Tetragonal Pt12Si3Ge from first principles

This crystal was derived from Pt3Ge (I4/mcm) by replacing 75% of the Ge by Si in an ordered pattern.

The geometry is from r2SCAN (our DFT code, 500 eV cutoff) under symmetry constraints. Values from the hybrid HSE06 (our DFT code), PBEsol (our DFT code) and the machine-learned potential PET-OMat-S follow a separate relaxation.

Computing times, on virtual CPUs of a shared AMD EPYC server
Method | k-points | One run
r2SCAN (our DFT code) | 6×6×4 | 2.9 min on 1 CPU
PBEsol (our DFT code) | 6×6×4 | 1.7 min on 1 CPU
MS-B86bl (VASP) | 6×6×4 | not given
HSE06 (our DFT code) | 6×6×4 | 1.7 min on 8 CPUs
HSE12s (our DFT code) | 6×6×4 | 1.7 min on 8 CPUs
PET-OMat-S | n/a | under 1 s on 1 CPU
One run is the wall time to compute the 16-atom cell from scratch, at fixed geometry with those k-points, plus any analysis of its bands, orbitals and charges, which differs between methods.

A machine-learned potential finds that this structure, once disturbed, distorts and gains at least 23 meV per atom. HSE06 tends to make a metal's bands too wide and its moments too large, so a GGA is often nearer to measurement. The density of states is a broadened average over interpolated bands, and can be 20% or more from the value at the Fermi level itself.

The crystal is tetragonal (P-42m). Its primitive cell in fractional coordinates:
a, b, c = 5.498, 5.498, 7.873 Å; α, β, γ = 90°, 90°, 90°
Si 0.5 0 0.75
Si 0 0.5 0.25
Si 0 0.5 0.75
Ge 0.5 0 0.25
Pt 0 0 0.75
Pt 0.5 0.5 0.25
Pt 0 0 0.25
Pt 0.5 0.5 0.75
Pt 0.6841 0.1841 0.9934
Pt 0.1817 0.6817 0.4999
Pt 0.8183 0.3183 0.4999
Pt 0.3159 0.8159 0.9934
Pt 0.1817 0.3183 0.0001
Pt 0.6841 0.8159 0.5066
Pt 0.3159 0.1841 0.5066
Pt 0.8183 0.6817 0.0001

Property | r2SCAN | HSE06 | PBEsol | PET-OMat-S
Formation energy (eV/atom) | −0.445 | −0.583 | −0.479 | −0.434
Volume per atom (Å³) | 14.87 | 14.73 | 14.64 | 15.17
Density of states within 0.4 eV of E_F (states/eV per atom) | 0.35 | 0.24 | 0.39 | n/a

It has no band gap in r2SCAN, and the states at the Fermi level are mainly Pt d. It has none in HSE06 or HSE12s either.

At 0 K, PBEsol finds it unstable, with imaginary vibration at the zone centre (down to 67i cm⁻¹).